Relaxed structures: Zn2SSe

In Zn2SSe, every Zn atom was replaced by Mg, Mn or Hg. Each began in the structure of Zn2SSe, and the atoms and the lattice relaxed within its symmetry.

Mn2SSe (P3m1), held on the lattice of Zn2SSe, spin-polarized, relaxed in PBEsol (GPAW):
{"group": "P3m1", "cell": {"a": 3.879, "c": 6.375}, "sites": [["Mn", "1a", 0, 0, 0.0181], ["Mn", "1b", "1/3", "2/3", 0.4842], ["S", "1a", 0, 0, 0.3809], ["Se", "1b", "1/3", "2/3", 0.8707]]}
